Relaxed structures: HfSiO4

Films of HfSiO4 with (110) faces were cut to different thicknesses. Each has the bulk's composition, and bare surfaces. Indices refer to the conventional cell of the ordered crystal (F-43m). The in-plane lattice was held at the bulk's, and all atoms relaxed.

The (110) surface of HfSiO4 (F-43m), 5.9 Å film, relaxed in PBE (GPAW):
12
Lattice="5.8639 0 0 0 8.2928 0 0 0 18.6131" pbc="T T F"
O 2.932 1.507 8.099
O 1.61 7.37 8.184
O 4.254 7.37 8.184
O 0 4.415 8.327
Si 2.932 8.209 8.636
Hf 0 6.375 8.673
Hf 2.932 2.228 9.94
Si 0 4.062 9.977
O 2.932 0.268 10.286
O 1.322 3.224 10.429
O 4.542 3.224 10.429
O 0 5.653 10.514

The (110) surface of HfSiO4 (F-43m), 8.8 Å film, relaxed in PBE (GPAW):
18
Lattice="5.8639 0 0 0 8.2928 0 0 0 21.5451" pbc="T T F"
O 2.932 0.824 6.398
Si 2.932 0.092 7.773
Hf 0 6.311 7.937
O 1.595 7.314 7.988
O 4.269 7.314 7.988
O 2.932 0.948 9.198
O 0 5.091 9.422
Hf 2.932 2.062 10.773
O 1.345 3.219 10.773
O 4.519 3.219 10.773
Si 0 4.126 10.773
O 0 5.091 12.123
O 2.932 0.948 12.347
Hf 0 6.311 13.608
O 1.595 7.314 13.558
O 4.269 7.314 13.558
Si 2.932 0.092 13.772
O 2.932 0.824 15.147
